Relaxed structures: TaRu3

In TaRu3, every Ru atom was replaced by Rh or Ir. Each began in the structure of TaRu3, and the atoms and the lattice relaxed within its symmetry.

TaRu3 (P63/mmc), relaxed in vdW-DF3-opt1 (Quantum ESPRESSO):
{"group": "P6_3/mmc", "cell": {"a": 5.541, "c": 4.347}, "sites": [["Ru", "6h", 0.1663, 0.3326, 0.75], ["Ta", "2c", "1/3", "2/3", 0.25]]}

TaRh3 (P63/mmc), relaxed in vdW-DF3-opt1 (Quantum ESPRESSO):
{"group": "P6_3/mmc", "cell": {"a": 5.493, "c": 4.405}, "sites": [["Rh", "6h", 0.1645, 0.329, 0.75], ["Ta", "2c", "1/3", "2/3", 0.25]]}

TaIr3 (P63/mmc), relaxed in vdW-DF3-opt1 (Quantum ESPRESSO):
{"group": "P6_3/mmc", "cell": {"a": 5.537, "c": 4.454}, "sites": [["Ir", "6h", 0.1643, 0.3287, 0.75], ["Ta", "2c", "1/3", "2/3", 0.25]]}

TaIr3 (P63/mmc), relaxed in LDA (VASP):
{"group": "P6_3/mmc", "cell": {"a": 5.504, "c": 4.428}, "sites": [["Ir", "6h", 0.1643, 0.3285, 0.75], ["Ta", "2c", "1/3", "2/3", 0.25]]}

TaIr3 (P63/mmc), relaxed in HSE06 (our DFT code):
{"group": "P6_3/mmc", "cell": {"a": 5.52, "c": 4.437}, "sites": [["Ir", "6h", 0.1638, 0.3276, 0.75], ["Ta", "2c", "1/3", "2/3", 0.25]]}
